TaWVC3 (R3)

TaWVC3 was modelled from TaWMoC3 (R3; itself made from WC by substitution) by replacing Mo by V.

How was it computed?
Our DFT code relaxed the cell in r2SCAN, with our DFT code's soft PAW datasets, plane waves to 500 eV, Gaussian smearing of 0.1 eV. A copy was also relaxed with PBEsol (our DFT code).

Computing times, on virtual CPUs of a shared AMD EPYC server
Method | k-points | One run
r2SCAN (our DFT code) | 10×10×10 | 88 s on 1 CPU
PBEsol (our DFT code) | 10×10×10 | 57 s on 1 CPU
r2SCAN+SOC (our DFT code) | 10×10×10 | 2.7 min on 1 CPU
HSE06 (our DFT code) | 8×8×8 | 64 s on 4 CPUs
HSE12s (our DFT code) | 8×8×8 | 1.8 min on 2 CPUs
PBEsol+DMFT (w2dynamics) | 12×12×12 | not given
One run is the wall time to compute the 6-atom cell from scratch, at fixed geometry with those k-points, plus any analysis of its bands, orbitals and charges, which differs between methods. DMFT's k-points and times are for primitive cells, which can have fewer atoms, and one run covers its bands and all the iterations of its loop.

The formation energy's elemental references include diamond-cubic C. The plasma energy is the unscreened one, from the bands' slopes on the Fermi surface, which was sampled on a fine grid of its own, and not on the k-mesh. It is not the plasmon's energy, which is shifted by transitions between bands. Among metals that have been measured, Drude fits to optical data mostly come within 10% of such values for simple and noble metals. They are up to about 40% lower for transition metals and their compounds, and lower still for strongly correlated ones. The mean over directions is a root mean square. Spin-orbit coupling can matter with Ta and W: in tests on metals with 5d elements, it lowered the plasma energy by 5% typically and 17% at most. The resistivity is only the part that phonons cause in a perfect, ordered crystal, by the Boltzmann equation with harmonic phonons and no thermal expansion. In tests, half of 74 compounds measured 1.1 to 2 times r2SCAN's value, or 1.2 to 2.1 times PBEsol's, in part from their defects. A quarter measured more, carbides often several times as much, and a few about a third less than was computed. Spin-orbit coupling is left out, and can matter with Ta or W: in tests with Ta, W, Re, Ir and Pt, leaving it out put the resistivity 4 to 36% low. With a mean free path under about 3 nm a real metal's resistivity begins to saturate. That is left out, and may be why PBEsol puts titanium's and vanadium's about 25% high. Vanadium's is 60% high in r2SCAN, which makes its coupling too strong. The mean over directions is the inverse of the mean conductivity, and is near a polycrystal's value.

What does the calculation predict?
Method | Formation energy (eV/atom) | Volume per atom (Å³) | Resistivity from phonons at 300 K (mean over directions), in μΩ cm | Drude plasma energy (mean over directions), in eV
r2SCAN | −0.206 | 10.42 | n/a | 4.52
PBEsol | −0.190 | 10.25 | 42.3 | 4.62

It has no band gap in r2SCAN. It has none in HSE06 or HSE12s either. VdW-DF2 in the program VASP disagrees on the volume per atom, giving 11.15 Å³. Dynamical mean-field theory (PBEsol+DMFT in w2dynamics; U = 4.9 eV and J = 0.64 eV on V d) describes the paramagnet at 600 K. Such results depend on U and J. The paramagnet is a Fermi liquid. It has a mass enhancement of 1.1 and no large unscreened d moment.

What is known of its stability?
At 0 K, r2SCAN finds no imaginary vibration in a supercell of 162 atoms.

Where are the atoms?
The crystal is trigonal (R3). Its primitive cell in fractional coordinates:
a, b, c = 4.05, 4.05, 4.05 Å; α, β, γ = 77.81°, 77.81°, 77.81°
C 0.8248 0.5008 0.1723
C 0.1723 0.8248 0.5008
C 0.5008 0.1723 0.8248
V 0.3363 0.3363 0.3363
Ta 0.0028 0.0028 0.0028
W 0.663 0.663 0.663